Relaxed structures: Ir3Te4Se4

In Ir3Te4Se4, one Se atom in 12 (3-fold site) was replaced by P, S or Br. All runs used one cell of 33 atoms, in which the atoms and the lattice relaxed.

Ir3Te4Se4 (P-1), relaxed in PBEsol:
{"group": "P-1", "cell": {"a": 6.099, "b": 6.147, "c": 6.267, "alpha": 89.53, "beta": 89.02, "gamma": 89.75}, "sites": [["Ir", "1e", 0.5, 0.5, 0], ["Ir", "1f", 0.5, 0, 0.5], ["Ir", "1g", 0, 0.5, 0.5], ["Se", "2i", 0.1273, 0.8725, 0.3866], ["Se", "2i", 0.3739, 0.3752, 0.3719], ["Te", "2i", 0.1198, 0.6477, 0.8786], ["Te", "2i", 0.3573, 0.1237, 0.8752]]}

P substituting for Se (3-fold site) in Ir3Te4Se4 (P-1), 1 in 12, relaxed in PBEsol:
33
Lattice="6.1146 6.1419 0.1697 6.1389 0.0475 -6.1839 -6.1384 5.9985 -6.2315" pbc="T T T"
Te 5.36 10.039 -11.509
Se -0.757 6.82 -9.964
Se 2.296 8.367 -10.021
Se 5.35 6.884 -9.925
Ir 3.062 6.087 -9.246
Ir 6.113 9.16 -9.165
Se 0.762 5.306 -8.581
Se 3.829 3.811 -8.479
Se 3.785 9.893 -8.386
Te -2.18 6.745 -6.961
Te 3.964 6.82 -6.86
Te 0.742 8.266 -6.898
Te 10.105 6.881 -6.781
Te 6.874 8.3 -6.814
Ir 3.065 3.051 -6.166
Ir 3.048 9.132 -6.072
Te -3.989 5.298 -5.453
Te -0.762 3.889 -5.418
Te 5.383 3.96 -5.368
Te 2.154 5.364 -5.375
Te 8.253 5.416 -5.324
Se 2.298 2.284 -3.856
Se 2.29 8.365 -3.763
Se 5.408 6.828 -3.607
Ir 0.008 3.032 -3.075
Ir 6.157 3.19 -2.993
Ir 3.053 6.09 -2.982
Ir 9.105 6.134 -2.938
Se 0.758 5.312 -2.324
P 6.912 5.382 -2.343
Se 3.836 3.84 -2.226
Te 0.752 2.132 -0.735
Ir 3.062 3.069 0.079

S substituting for Se (3-fold site) in Ir3Te4Se4 (P-1), 1 in 12, relaxed in PBEsol:
33
Lattice="6.0991 6.1251 0.1563 6.1487 0.0368 -6.2063 -6.1504 6.0239 -6.2458" pbc="T T T"
Te 5.349 10.03 -11.546
Se 2.286 8.361 -10.061
Se -0.82 6.862 -10.001
Se 5.337 6.879 -9.966
Ir 3.055 6.089 -9.279
Ir 6.101 9.159 -9.203
Se 0.77 5.309 -8.592
Se 3.832 3.815 -8.504
Se 3.784 9.897 -8.412
Te -2.188 6.771 -6.961
Te 3.954 6.825 -6.884
Te 0.725 8.273 -6.926
Te 6.861 8.287 -6.862
Te 10.098 6.867 -6.814
Ir 3.064 3.049 -6.194
Ir -3.095 9.088 -6.165
Ir 3.031 9.134 -6.098
Te -3.992 5.316 -5.464
Te -0.762 3.886 -5.427
Te 5.375 3.939 -5.387
Te 2.143 5.36 -5.4
Te 8.262 5.404 -5.36
Se 2.292 2.279 -3.882
Se 2.267 8.362 -3.787
Se 5.353 6.854 -3.673
Ir -0.002 3.013 -3.085
Ir 6.142 3.143 -3.016
Ir 3.059 6.09 -3.003
Ir 9.118 6.127 -2.949
S 6.913 5.336 -2.373
Se 0.763 5.304 -2.335
Se 3.826 3.836 -2.229
Te 0.755 2.152 -0.738

Br substituting for Se (3-fold site) in Ir3Te4Se4 (P-1), 1 in 12, relaxed in PBEsol:
33
Lattice="6.1254 6.1465 0.1524 6.168 0.0459 -6.1656 -6.2206 6.0923 -6.2637" pbc="T T T"
Te 5.331 10.063 -11.537
Se -0.847 6.904 -10.05
Se 2.253 8.407 -10.04
Se 5.336 6.922 -9.913
Ir -3.04 6.13 -9.323
Ir 3.046 6.14 -9.254
Ir -0.088 9.094 -9.263
Ir 6.109 9.224 -9.183
Se 0.756 5.356 -8.591
Se 3.812 3.869 -8.485
Se 3.808 9.976 -8.405
Te -2.209 6.867 -6.93
Te 0.713 8.266 -6.914
Te 3.967 6.902 -6.847
Te 10.106 6.916 -6.823
Te 6.866 8.358 -6.838
Ir 3.067 3.088 -6.176
Ir 9.222 3.12 -6.093
Ir 3.016 9.215 -6.105
Te -0.797 3.971 -5.451
Te -4.032 5.376 -5.475
Te 2.129 5.398 -5.415
Te 5.382 3.966 -5.318
Te 8.323 5.445 -5.29
Se 2.283 2.307 -3.867
Se 5.141 7.043 -3.875
Se 2.235 8.433 -3.797
Ir -0.065 3.079 -3.107
Ir 2.984 6.154 -3.029
Se 0.727 5.349 -2.326
Se 3.811 3.858 -2.23
Br 7.034 5.3 -2.139
Te 0.734 2.201 -0.768
